Relaxed structures: SnGeCSi5

In SnGeCSi5, one Ge atom in 4 was replaced by Al, P or As. All runs used one cell of 32 atoms, in which the atoms and the lattice relaxed.

SnGeCSi5 (P1), relaxed in r2SCAN:
32
Lattice="-6.2906 -5.634 -0.0147 -5.1628 1.8788 -6.4805 1.1297 -7.5132 -6.466" pbc="T T T"
Si -5.741 -7.513 -11.98
Si -9.707 -9.389 -11.49
C -9.207 -7.512 -10.563
C -2.916 -5.635 -10.548
Si -7.316 -7.511 -10.297
Sn -6.305 -9.39 -8.99
Sn -6.305 -5.633 -8.989
Si -3.762 -9.392 -8.782
Si -10.054 -7.513 -8.797
Si -3.762 -5.635 -8.782
Ge -3.391 -7.513 -7.287
Ge -9.683 -5.634 -7.302
Ge -3.392 -3.757 -7.287
Si -7.359 -9.391 -6.74
Si -1.068 -7.513 -6.725
Si -7.359 -5.634 -6.74
Si -7.36 -1.878 -6.74
Si -6.869 -7.513 -5.514
Si -0.578 -5.635 -5.499
Si -6.87 -3.756 -5.514
Si -4.544 -7.512 -5.01
Si -4.545 -3.755 -5.01
Si -4.545 0.001 -5.01
C -4.045 -5.634 -4.082
C -4.045 -1.878 -4.082
Si -2.154 -5.634 -3.816
Si -8.445 -3.755 -3.831
Si -2.154 -1.877 -3.816
Sn -7.434 -5.633 -2.524
Sn -1.143 -3.756 -2.509
Si -4.891 -5.635 -2.316
Ge -4.52 -3.757 -0.821

SnGeCSi5 (P1), relaxed in PBEsol:
32
Lattice="-6.2847 -5.583 -0.0124 -5.1547 1.8608 -6.4591 1.1284 -7.4424 -6.4453" pbc="T T T"
Si -5.712 -7.443 -11.924
Si -9.679 -9.305 -11.426
C -9.208 -7.444 -10.548
C -2.924 -5.583 -10.535
Si -7.326 -7.44 -10.283
Sn -6.287 -9.301 -8.951
Sn -6.287 -5.579 -8.951
Si -3.749 -9.305 -8.77
Si -10.033 -7.445 -8.783
Si -3.748 -5.583 -8.771
Ge -3.402 -7.444 -7.256
Ge -9.686 -5.584 -7.269
Ge -3.401 -3.722 -7.256
Si -7.359 -9.305 -6.711
Si -1.075 -7.443 -6.698
Si -7.358 -5.583 -6.712
Si -7.358 -1.862 -6.712
Si -6.841 -7.444 -5.478
Si -0.557 -5.582 -5.466
Si -6.841 -3.722 -5.479
Si -4.524 -7.444 -4.967
Si -4.524 -3.723 -4.968
Si -4.523 -0.001 -4.968
C -4.053 -5.584 -4.089
C -4.053 -1.862 -4.089
Si -2.171 -5.58 -3.825
Si -8.454 -3.719 -3.838
Si -2.17 -1.858 -3.825
Sn -7.416 -5.58 -2.505
Sn -1.132 -3.718 -2.493
Si -4.878 -5.584 -2.325
Ge -4.531 -3.723 -0.81

Al substituting for Ge in SnGeCSi5 (P1), 1 in 4, relaxed in r2SCAN:
32
Lattice="-6.3094 -5.5558 -0.0271 -5.1896 1.8515 -6.5611 1.1196 -7.408 -6.5349" pbc="T T T"
Si -5.767 -7.404 -12.099
Si -9.758 -9.259 -11.63
C -9.263 -7.377 -10.677
C -2.94 -5.568 -10.634
Si -7.371 -7.397 -10.432
Sn -6.311 -9.241 -9.074
Sn -6.326 -5.554 -9.059
Si -3.77 -9.275 -8.946
Si -10.113 -7.391 -8.917
Si -3.782 -5.569 -8.872
Ge -3.418 -7.435 -7.381
Ge -9.754 -5.533 -7.405
Ge -3.411 -3.7 -7.384
Si -7.401 -9.267 -6.827
Si -1.097 -7.409 -6.796
Si -7.431 -5.55 -6.826
Si -7.388 -1.849 -6.797
Si -6.899 -7.406 -5.585
Si -6.896 -3.707 -5.567
Si -0.583 -5.56 -5.53
Si -4.568 -7.414 -5.095
Si -4.569 -3.72 -5.108
Si -4.567 0.018 -5.08
C -4.06 -5.605 -4.181
C -4.061 -1.821 -4.188
Si -2.181 -5.567 -3.88
Si -8.475 -3.705 -3.876
Si -2.18 -1.85 -3.885
Sn -7.433 -5.576 -2.532
Sn -1.165 -3.706 -2.498
Si -4.896 -5.546 -2.408
Al -4.546 -3.706 -0.827

Al substituting for Ge in SnGeCSi5 (P1), 1 in 4, relaxed in PBEsol:
32
Lattice="-6.3011 -5.5075 -0.0252 -5.1802 1.8347 -6.5442 1.1197 -7.3432 -6.5205" pbc="T T T"
Si -5.743 -7.34 -12.053
Si -9.734 -9.179 -11.574
C -9.26 -7.317 -10.664
C -2.943 -5.516 -10.623
Si -7.373 -7.334 -10.418
Sn -6.287 -9.159 -9.047
Sn -6.308 -5.507 -9.032
Si -3.75 -9.201 -8.949
Si -10.092 -7.324 -8.904
Si -3.768 -5.523 -8.861
Ge -3.419 -7.38 -7.359
Ge -9.752 -5.475 -7.381
Ge -3.412 -3.667 -7.359
Si -7.388 -9.189 -6.807
Si -1.094 -7.345 -6.776
Si -7.425 -5.498 -6.804
Si -7.387 -1.835 -6.773
Si -6.876 -7.341 -5.558
Si -0.566 -5.512 -5.501
Si -6.87 -3.676 -5.533
Si -4.554 -7.355 -5.073
Si -4.549 -3.688 -5.08
Si -4.551 0.023 -5.053
C -4.062 -5.551 -4.194
C -4.062 -1.811 -4.202
Si -2.19 -5.518 -3.884
Si -8.476 -3.673 -3.873
Si -2.187 -1.837 -3.889
Sn -7.413 -5.53 -2.52
Sn -1.158 -3.675 -2.483
Si -4.879 -5.488 -2.426
Al -4.56 -3.673 -0.811
